Relaxed structures: YPt4Ge

The outermost plane of Y on both faces of a (001) film of YPt4Ge was replaced by Sc, La or Lu. The film has 24 atoms in its cell. They relaxed, at the in-plane lattice that an earlier step gave it.

A (001) film of YPt4Ge, about 14 Å thick (on the ordered crystal's own axes), relaxed in PBEsol:
24
Lattice="7.5002 0 0 0 3.9716 0 0 0 24.7857" pbc="T T F"
Y 1.875 0 6.612
Ge 5.625 0 6.707
Pt 4.182 1.986 7.091
Pt 7.068 1.986 7.091
Pt 1.875 1.986 8.577
Pt 3.839 0 8.961
Pt 7.411 0 8.961
Pt 5.625 1.986 9.502
Ge 1.875 0 10.419
Pt 0.402 1.986 11.073
Pt 3.348 1.986 11.073
Y 5.625 0 11.505
Y 1.875 0 13.281
Pt 4.152 1.986 13.713
Pt 7.098 1.986 13.713
Ge 5.625 0 14.367
Pt 1.875 1.986 15.284
Pt 0.089 0 15.825
Pt 3.661 0 15.825
Pt 5.625 1.986 16.209
Pt 0.432 1.986 17.694
Pt 3.318 1.986 17.694
Ge 1.875 0 18.079
Y 5.625 0 18.173

A (001) film of YPt4Ge, about 14 Å thick (on the ordered crystal's own axes), relaxed in r2SCAN:
24
Lattice="7.5002 0 0 0 3.9716 0 0 0 24.7857" pbc="T T F"
Y 1.875 0 6.531
Ge 5.625 0 6.616
Pt 4.188 1.986 7.019
Pt 7.062 1.986 7.019
Pt 1.875 1.986 8.519
Pt 3.835 0 8.915
Pt 7.416 0 8.915
Pt 5.625 1.986 9.475
Ge 1.875 0 10.379
Pt 0.409 1.986 11.062
Pt 3.341 1.986 11.062
Y 5.625 0 11.502
Y 1.875 0 13.284
Pt 4.159 1.986 13.724
Pt 7.091 1.986 13.724
Ge 5.625 0 14.407
Pt 1.875 1.986 15.311
Pt 0.084 0 15.87
Pt 3.666 0 15.87
Pt 5.625 1.986 16.267
Pt 0.438 1.986 17.767
Pt 3.312 1.986 17.767
Ge 1.875 0 18.169
Y 5.625 0 18.255

A (001) film of YPt4Ge, about 14 Å thick (on the ordered crystal's own axes), with Sc for the outermost Y, relaxed in PBEsol:
24
Lattice="7.5002 0 0 0 3.9716 0 0 0 24.5611" pbc="T T F"
Ge 5.625 0 6.593
Sc 1.875 0 6.706
Pt 4.18 1.986 6.98
Pt 7.07 1.986 6.98
Pt 1.875 1.986 8.428
Pt 3.825 0 8.84
Pt 7.425 0 8.84
Pt 5.625 1.986 9.389
Ge 1.875 0 10.318
Pt 0.404 1.986 10.956
Pt 3.346 1.986 10.956
Y 5.625 0 11.39
Y 1.875 0 13.172
Pt 4.154 1.986 13.605
Pt 7.096 1.986 13.605
Ge 5.625 0 14.243
Pt 1.875 1.986 15.172
Pt 0.075 0 15.722
Pt 3.675 0 15.722
Pt 5.625 1.986 16.133
Pt 0.43 1.986 17.581
Pt 3.32 1.986 17.581
Sc 5.625 0 17.856
Ge 1.875 0 17.968

A (001) film of YPt4Ge, about 14 Å thick (on the ordered crystal's own axes), with Sc for the outermost Y, relaxed in r2SCAN:
24
Lattice="7.5002 0 0 0 3.9716 0 0 0 24.5611" pbc="T T F"
Ge 5.625 0 6.495
Sc 1.875 0 6.63
Pt 4.189 1.986 6.907
Pt 7.062 1.986 6.907
Pt 1.875 1.986 8.36
Pt 3.82 0 8.793
Pt 7.431 0 8.793
Pt 5.625 1.986 9.365
Ge 1.875 0 10.278
Pt 0.412 1.986 10.943
Pt 3.339 1.986 10.943
Y 5.625 0 11.386
Y 1.875 0 13.175
Pt 4.162 1.986 13.618
Pt 7.089 1.986 13.618
Ge 5.625 0 14.283
Pt 1.875 1.986 15.196
Pt 0.069 0 15.768
Pt 3.681 0 15.768
Pt 5.625 1.986 16.201
Pt 0.438 1.986 17.654
Pt 3.312 1.986 17.654
Sc 5.625 0 17.931
Ge 1.875 0 18.066

A (001) film of YPt4Ge, about 14 Å thick (on the ordered crystal's own axes), with La for the outermost Y, relaxed in PBEsol:
24
Lattice="7.5002 0 0 0 3.9716 0 0 0 24.5611" pbc="T T F"
La 1.875 0 6.315
Ge 5.625 0 6.602
Pt 4.192 1.986 6.982
Pt 7.059 1.986 6.982
Pt 1.875 1.986 8.45
Pt 3.844 0 8.848
Pt 7.406 0 8.848
Pt 5.625 1.986 9.399
Ge 1.875 0 10.292
Pt 0.404 1.986 10.962
Pt 3.346 1.986 10.962
Y 5.625 0 11.402
Y 1.875 0 13.159
Pt 4.154 1.986 13.599
Pt 7.096 1.986 13.599
Ge 5.625 0 14.269
Pt 1.875 1.986 15.162
Pt 0.094 0 15.713
Pt 3.656 0 15.713
Pt 5.625 1.986 16.111
Pt 0.442 1.986 17.579
Pt 3.308 1.986 17.579
Ge 1.875 0 17.959
La 5.625 0 18.246

A (001) film of YPt4Ge, about 14 Å thick (on the ordered crystal's own axes), with La for the outermost Y, relaxed in r2SCAN:
24
Lattice="7.5002 0 0 0 3.9716 0 0 0 24.5611" pbc="T T F"
La 1.875 0 6.221
Ge 5.625 0 6.508
Pt 4.199 1.986 6.91
Pt 7.051 1.986 6.91
Pt 1.875 1.986 8.387
Pt 3.839 0 8.803
Pt 7.411 0 8.803
Pt 5.625 1.986 9.371
Ge 1.875 0 10.251
Pt 0.411 1.986 10.95
Pt 3.339 1.986 10.95
Y 5.625 0 11.399
Y 1.875 0 13.162
Pt 4.161 1.986 13.611
Pt 7.089 1.986 13.611
Ge 5.625 0 14.31
Pt 1.875 1.986 15.19
Pt 0.089 0 15.758
Pt 3.661 0 15.758
Pt 5.625 1.986 16.174
Pt 0.449 1.986 17.651
Pt 3.301 1.986 17.651
Ge 1.875 0 18.053
La 5.625 0 18.34

A (001) film of YPt4Ge, about 14 Å thick (on the ordered crystal's own axes), with Lu for the outermost Y, relaxed in PBEsol:
24
Lattice="7.5002 0 0 0 3.9716 0 0 0 24.5611" pbc="T T F"
Lu 1.875 0 6.571
Ge 5.625 0 6.609
Pt 4.175 1.986 6.972
Pt 7.075 1.986 6.972
Pt 1.875 1.986 8.465
Pt 3.836 0 8.848
Pt 7.415 0 8.848
Pt 5.625 1.986 9.384
Ge 1.875 0 10.317
Pt 0.401 1.986 10.96
Pt 3.349 1.986 10.96
Y 5.625 0 11.386
Y 1.875 0 13.175
Pt 4.151 1.986 13.601
Pt 7.099 1.986 13.601
Ge 5.625 0 14.244
Pt 1.875 1.986 15.177
Pt 0.086 0 15.713
Pt 3.664 0 15.713
Pt 5.625 1.986 16.096
Pt 0.425 1.986 17.589
Pt 3.325 1.986 17.589
Ge 1.875 0 17.952
Lu 5.625 0 17.99

A (001) film of YPt4Ge, about 14 Å thick (on the ordered crystal's own axes), with Lu for the outermost Y, relaxed in r2SCAN:
24
Lattice="7.5002 0 0 0 3.9716 0 0 0 24.5611" pbc="T T F"
Lu 1.875 0 6.5
Ge 5.625 0 6.515
Pt 4.181 1.986 6.899
Pt 7.069 1.986 6.899
Pt 1.875 1.986 8.404
Pt 3.831 0 8.802
Pt 7.419 0 8.802
Pt 5.625 1.986 9.358
Ge 1.875 0 10.276
Pt 0.408 1.986 10.948
Pt 3.342 1.986 10.948
Y 5.625 0 11.383
Y 1.875 0 13.178
Pt 4.158 1.986 13.613
Pt 7.092 1.986 13.613
Ge 5.625 0 14.285
Pt 1.875 1.986 15.203
Pt 0.081 0 15.759
Pt 3.669 0 15.759
Pt 5.625 1.986 16.157
Pt 0.431 1.986 17.662
Pt 3.319 1.986 17.662
Ge 1.875 0 18.046
Lu 5.625 0 18.061
